Relaxed structures: NbFeCo4

Superlattices of NbFeCo4 and WFeCo4 were built with (001) interfaces. Each has n planes of Nb and then n of W, and n was varied. Each stands free: its atoms and lattice relaxed, so the two kinds of layer share one in-plane lattice. The two pure crystals are given unstrained, in the same structure.

NbWFe2Co8 (P-4m2), 2 + 2 superlattice, spin-polarized, relaxed in PBEsol:
{"group": "P-4m2", "cell": {"a": 4.589, "c": 12.987}, "sites": [["Co", "4j", 0, 0.2488, 0.8153], ["Co", "4j", 0, 0.2539, 0.3102], ["Co", "4k", 0.2481, 0.5, 0.4368], ["Co", "4k", 0.2492, 0.5, 0.9377], ["Fe", "1a", 0, 0, 0], ["Fe", "1d", 0, 0, 0.5], ["Fe", "2f", 0.5, 0.5, 0.2444], ["Nb", "2g", 0, 0.5, 0.627], ["W", "2g", 0, 0.5, 0.123]]}
